Relaxed structures: CdGeI4

In a sheet of CdGeI4, every Cd atom was replaced by Mg, Zn or Hg. Each began in the structure of CdGeI4, and the atoms and the in-plane lattice relaxed within its symmetry.

A sheet of CdGeI4, relaxed in PBEsol (GPAW):
6
Lattice="7.2642 0 0 0 4.2121 0 0 0 16.5165" pbc="T T F"
I 4.855 0 6.524
I 1.231 2.106 6.538
Cd 2.427 0 8.257
Ge 6.059 2.106 8.257
I 7.263 0 9.99
I 3.623 2.106 9.976

A sheet of MgGeI4, relaxed in PBEsol (GPAW):
6
Lattice="7.2412 0 0 0 4.1636 0 0 0 16.3899" pbc="T T F"
I 4.778 0 6.486
I 1.254 2.082 6.515
Mg 2.419 0 8.195
Ge 6.04 2.082 8.195
I 0.06 0 9.904
I 3.585 2.082 9.875

A sheet of ZnGeI4, relaxed in PBEsol (GPAW):
6
Lattice="7.152 0 0 0 4.0902 0 0 0 16.4017" pbc="T T F"
I 4.668 0 6.5
I 1.283 2.045 6.57
Zn 2.389 0 8.201
Ge 5.965 2.045 8.201
I 3.495 2.045 9.832
I 0.111 0 9.902

A sheet of HgGeI4, unstable to distortion according to a learned potential, relaxed in PBEsol (GPAW) (doubtful):
6
Lattice="7.2673 0 0 0 4.24 0 0 0 16.5658" pbc="T T F"
I 4.91 0 6.528
I 1.216 2.12 6.542
Hg 2.428 0 8.283
Ge 6.062 2.12 8.283
I 7.213 0 10.038
I 3.64 2.12 10.024

A sheet of MgGeI4, held on the lattice of CdGeI4, relaxed in PBEsol (GPAW):
6
Lattice="7.2643 0 0 0 4.2121 0 0 0 16.5165" pbc="T T F"
I 4.797 0 6.564
I 1.263 2.106 6.588
Mg 2.427 0 8.257
Ge 6.059 2.106 8.257
I 3.591 2.106 9.927
I 0.056 0 9.95
